In5Ga3Se8 (Pm)

In5Ga3Se8 was derived from In5Ga3S8 (Pm; itself made from InS by substitution) by replacing S by Se.

Structure relaxed by PBEsol in the program VASP. Also run on that structure: G0W0@PBEsol (VASP) and SCAN (GPAW).

Computing times, on virtual CPUs of a shared AMD EPYC server
Method | k-points | One run
PBEsol (VASP) | 6×7×1 | not given
SCAN (GPAW) | 6×7×1 | 12 min on 8 CPUs
HSE06 (VASP) | 4×4×1 | not given
G0W0@PBEsol (VASP) | 3×4×1 | not given
evGW@r2SCAN (VASP) | 3×3×1 | not given
One run is the wall time to compute the 16-atom cell from scratch, at fixed geometry with those k-points, plus any analysis of its bands, orbitals and charges, which differs between methods. Semilocal runs correct the energies, forces and stresses of HSE06 (VASP) for a coarse k-mesh, and a single run's time leaves them out.

The G0W0@PBEsol k-mesh misses a band edge, which was reached by a step of 0.53 eV along the PBEsol bands.

The crystal is monoclinic (Pm). Its primitive cell in extended XYZ format, in Å:
16
Lattice="4.4765 0 -0.0108 0 4.0122 0 -0.0371 0 21.4811" pbc="T T T"
Se 2.234 2.006 9.254
Se 2.22 2.006 1.437
Se 4.449 0 7.008
Se -0.004 0 3.686
Se 2.399 2.006 19.763
Se 2.048 2.006 12.391
Se 0.156 0 17.716
Se 4.38 0 14.508
Ga 1.66 2.006 17.431
Ga 3.91 0 20.056
Ga 0.531 0 12.13
In 1.739 2.006 6.659
In 2.702 2.006 4.043
In 4.01 0 9.645
In 0.445 0 1.064
In 2.638 2.006 14.97

Property | Method and value
Band gap (eV) | PBEsol gives 0.48, G0W0@PBEsol gives 0.96, SCAN gives 0.78
Formation energy (eV/atom) | PBEsol gives −0.459
Volume per atom (Å³) | PBEsol gives 24.11
Harmonic-mean hole mass (m_e) | PBEsol gives 0.40, SCAN gives 0.48

In PBEsol the gap is indirect; the valence edge is mainly Se p; the conduction edge is mainly In s and Se p. evGW@r2SCAN tends to overestimate gaps. The self-consistent evGW@r2SCAN in the program VASP gives a band gap of 1.23 eV. MS0 in the program VASP has no result, as its relaxation didn't settle in 14 steps. The machine-learned potential MACE-MPA-0 has no result, as it relaxes the parent to another structure.